Relaxed structures: YLu2ScO6

In YLu2ScO6, one O atom in 24 (site 1 of 2) was replaced by P or S. All runs used one cell of 40 atoms, in which the atoms and the lattice relaxed.

YLu2ScO6 (R3), relaxed in HSE06:
{"group": "R3", "cell": {"a": 5.597, "c": 14.764}, "sites": [["Lu", "3a", 0, 0, 0.3594], ["Lu", "3a", 0, 0, 0.8562], ["O", "9b", 0.0169, 0.7052, 0.7512], ["O", "9b", 0.0477, 0.3789, 0.9146], ["Sc", "3a", 0, 0, 0.1468], ["Y", "3a", 0, 0, 0.6404]]}

P substituting for O (site 1 of 2) in YLu2ScO6 (R3), 1 in 24, spin-polarized, relaxed in HSE06:
40
Lattice="-5.6885 -3.3728 5.049 -0.0206 -6.4055 -4.8486 5.6432 -3.323 5.0303" pbc="T T T"
Sc 0.026 -6.422 -2.731
O -0.789 -4.938 -1.268
O -0.939 -7.756 -1.247
O 1.592 -6.366 -1.188
Y 2.895 -7.952 -0.364
Y -0.016 -3.111 -0.298
Y -2.854 -8.155 -0.205
Lu -0.178 -6.221 0.351
P 0.852 -8.369 1.248
O -1.738 -3.338 1.326
O 0.828 -1.75 1.313
O 3.814 -9.555 1.407
O -4.534 -8.251 1.433
O -2.09 -6.607 1.383
O 3.63 -6.62 1.39
O 0.911 -4.619 1.354
O -2.031 -9.744 1.592
Sc -2.818 -4.882 2.296
Sc 2.789 -4.934 2.276
Sc -0.223 -10.081 2.578
Lu -0.014 -3.256 2.928
Lu -2.877 -8.163 2.988
Lu 2.862 -8.244 2.994
O -3.705 -6.33 3.806
O 1.985 -6.35 3.785
O -1.188 -4.945 3.798
O 4.399 -4.912 3.783
O -3.66 -3.604 3.795
O 1.992 -3.492 3.796
O 1.617 -9.839 3.961
O -0.936 -8.561 3.978
O -0.727 -11.383 4.054
Y -0.005 -6.645 4.686
Lu -2.842 -5.058 5.446
Lu 2.744 -4.871 5.462
Lu 0.009 -9.876 5.648
O 0.937 -8.072 6.386
O -1.759 -6.741 6.388
O 0.736 -5.23 6.367
Lu -0.012 -6.781 7.918

P substituting for O (site 1 of 2) in YLu2ScO6 (R3), 1 in 24, spin-polarized, relaxed in PBEsol:
40
Lattice="-5.6818 -3.3686 5.0076 -0.0086 -6.3796 -4.7834 5.5801 -3.3007 4.9375" pbc="T T T"
Sc 0.01 -6.374 -2.711
O -1.022 -7.671 -1.299
O 1.553 -6.291 -1.158
O -0.843 -4.948 -1.215
Y 2.91 -7.882 -0.465
Y -0.029 -3.14 -0.259
Y -2.875 -8.1 -0.197
Lu -0.149 -6.262 0.349
P 0.832 -8.554 0.978
O 3.767 -9.453 1.303
O 3.559 -6.587 1.321
O -1.745 -3.297 1.347
O 0.825 -1.745 1.334
O -4.526 -8.193 1.446
O -2.043 -6.624 1.411
O 0.852 -4.618 1.363
O -2.066 -9.73 1.652
Sc 2.741 -4.903 2.224
Sc -2.787 -4.858 2.275
Sc -0.218 -10.044 2.553
Lu 2.771 -8.191 2.88
Lu -2.885 -8.115 2.984
Lu -0.046 -3.198 2.963
O 1.947 -6.315 3.709
O 4.348 -4.903 3.721
O 1.992 -3.472 3.725
O -3.725 -6.305 3.785
O -1.205 -4.902 3.782
O -3.65 -3.602 3.787
O 1.561 -9.74 3.897
O -0.951 -8.527 3.937
O -0.683 -11.357 4.03
Y -0.025 -6.607 4.626
Lu -2.865 -5.035 5.402
Lu 2.706 -4.834 5.396
Lu -0.046 -9.813 5.603
O 0.908 -8.037 6.298
O -1.785 -6.717 6.319
O 0.728 -5.249 6.305
Lu -0.048 -6.782 7.836

P substituting for O (site 1 of 2) in YLu2ScO6 (R3), 1 in 24, spin-polarized, relaxed in r2SCAN:
40
Lattice="-5.6805 -3.3654 5.0362 -0.0197 -6.4025 -4.8428 5.645 -3.3221 5.0243" pbc="T T T"
Sc 0.031 -6.42 -2.734
O -0.793 -4.934 -1.273
O -0.918 -7.759 -1.239
O 1.591 -6.348 -1.182
Y 2.894 -7.949 -0.371
Y -0.013 -3.102 -0.308
Y -2.849 -8.155 -0.215
Lu -0.18 -6.208 0.35
P 0.856 -8.325 1.275
O -1.738 -3.32 1.324
O 0.845 -1.754 1.317
O 3.813 -9.56 1.406
O -4.527 -8.237 1.427
O -2.083 -6.6 1.376
O 3.645 -6.624 1.395
O 0.906 -4.62 1.352
O -2.026 -9.734 1.575
Sc -2.816 -4.874 2.282
Sc 2.791 -4.934 2.265
Sc -0.214 -10.073 2.562
Lu -0.008 -3.255 2.923
Lu -2.87 -8.155 2.977
Lu 2.869 -8.242 2.988
O 2.006 -6.354 3.782
O -3.683 -6.33 3.798
O -1.181 -4.926 3.792
O 4.4 -4.894 3.779
O -3.674 -3.609 3.791
O 1.986 -3.498 3.789
O 1.627 -9.819 3.954
O -0.951 -8.568 3.98
O -0.703 -11.382 4.052
Y 0 -6.647 4.659
Lu -2.83 -5.055 5.432
Lu 2.747 -4.87 5.451
Lu 0.017 -9.873 5.635
O 0.748 -5.225 6.35
O 0.939 -8.069 6.369
O -1.752 -6.725 6.372
Lu -0.006 -6.771 7.897

S substituting for O (site 1 of 2) in YLu2ScO6 (R3), 1 in 24, relaxed in HSE06:
40
Lattice="-5.6649 -3.3408 5.017 -0.0139 -6.4334 -4.8694 5.6343 -3.3072 5.0044" pbc="T T T"
Sc 0.008 -6.452 -2.753
O -0.917 -7.782 -1.264
O -0.77 -4.954 -1.276
O 1.594 -6.426 -1.209
Y 2.876 -8.038 -0.373
Y -2.85 -8.152 -0.255
Y 0.005 -3.12 -0.314
Lu -0.153 -6.247 0.333
S 0.896 -8.278 1.297
O -2.079 -6.607 1.336
O 0.914 -4.621 1.319
O -1.719 -3.335 1.309
O 0.826 -1.738 1.297
O 3.765 -9.547 1.363
O -4.531 -8.251 1.382
O 3.612 -6.639 1.372
O -1.98 -9.691 1.492
Sc 2.793 -4.913 2.247
Sc -2.805 -4.885 2.264
Sc -0.178 -10.031 2.499
Lu -2.869 -8.17 2.943
Lu 0.002 -3.248 2.91
Lu 2.863 -8.194 2.982
O 4.42 -4.898 3.75
O 2.024 -3.513 3.717
O -3.658 -6.318 3.768
O 2.017 -6.324 3.795
O -1.174 -4.929 3.759
O -3.643 -3.581 3.758
O -0.741 -11.345 3.945
O 1.608 -9.818 3.882
O -0.943 -8.545 3.934
Y -0.002 -6.634 4.621
Lu -2.811 -5.011 5.407
Lu 2.755 -4.891 5.42
Lu -0.005 -9.85 5.578
O 0.941 -8.049 6.324
O -1.73 -6.708 6.317
O 0.744 -5.174 6.315
Lu 0.003 -6.722 7.849

S substituting for O (site 1 of 2) in YLu2ScO6 (R3), 1 in 24, relaxed in PBEsol:
40
Lattice="-5.6367 -3.324 4.9713 -0.0142 -6.4008 -4.8252 5.6089 -3.2918 4.9611" pbc="T T T"
Sc 0.007 -6.419 -2.739
O -0.908 -7.74 -1.253
O -0.767 -4.928 -1.272
O 1.581 -6.384 -1.191
Y 2.864 -7.995 -0.379
Y -2.839 -8.114 -0.261
Y 0.005 -3.1 -0.317
Lu -0.154 -6.212 0.332
O 3.743 -9.496 1.347
S 0.889 -8.23 1.292
O -2.062 -6.585 1.329
O 0.904 -4.597 1.312
O -1.709 -3.307 1.3
O 0.836 -1.738 1.296
O -4.505 -8.207 1.369
O 3.598 -6.615 1.363
O -1.971 -9.636 1.472
Sc -2.788 -4.859 2.234
Sc 2.778 -4.891 2.218
Sc -0.179 -9.986 2.472
Lu -2.855 -8.129 2.923
Lu 0.003 -3.229 2.896
Lu 2.849 -8.157 2.96
O -3.632 -6.287 3.734
O -1.167 -4.894 3.729
O 4.394 -4.862 3.721
O -3.637 -3.576 3.73
O 2.007 -3.502 3.695
O 2.022 -6.295 3.762
O -0.712 -11.3 3.93
O 1.599 -9.756 3.852
O -0.951 -8.518 3.909
Y 0 -6.608 4.558
Lu -2.792 -4.99 5.363
Lu 2.74 -4.865 5.378
Lu -0.003 -9.803 5.539
O 0.942 -8.005 6.257
O -1.717 -6.674 6.256
O 0.742 -5.153 6.25
Lu 0.005 -6.693 7.779

S substituting for O (site 1 of 2) in YLu2ScO6 (R3), 1 in 24, relaxed in r2SCAN:
40
Lattice="-5.6597 -3.3377 5.0071 -0.0146 -6.4294 -4.8618 5.634 -3.3061 4.9987" pbc="T T T"
Sc 0.007 -6.448 -2.756
O -0.909 -7.78 -1.265
O -0.777 -4.951 -1.276
O 1.591 -6.408 -1.202
Y 2.875 -8.032 -0.381
Y -2.85 -8.15 -0.262
Y 0.007 -3.114 -0.32
Lu -0.155 -6.24 0.328
S 0.893 -8.253 1.31
O -2.067 -6.605 1.336
O 0.908 -4.625 1.32
O -1.721 -3.322 1.31
O 0.841 -1.74 1.303
O 3.759 -9.544 1.361
O -4.53 -8.238 1.381
O 3.62 -6.641 1.375
O -1.982 -9.691 1.489
Sc 2.793 -4.912 2.238
Sc -2.803 -4.882 2.253
Sc -0.174 -10.028 2.49
Lu -2.865 -8.165 2.936
Lu 0.004 -3.245 2.906
Lu 2.864 -8.191 2.979
O 4.419 -4.88 3.749
O 2.014 -3.519 3.717
O -3.641 -6.321 3.764
O 2.034 -6.326 3.793
O -1.171 -4.911 3.755
O -3.655 -3.59 3.757
O -0.721 -11.347 3.948
O 1.611 -9.797 3.881
O -0.955 -8.553 3.934
Y 0 -6.634 4.597
Lu -2.804 -5.01 5.398
Lu 2.757 -4.889 5.413
Lu -0.002 -9.846 5.571
O 0.941 -8.048 6.31
O -1.727 -6.696 6.307
O 0.755 -5.173 6.301
Lu 0.007 -6.718 7.833
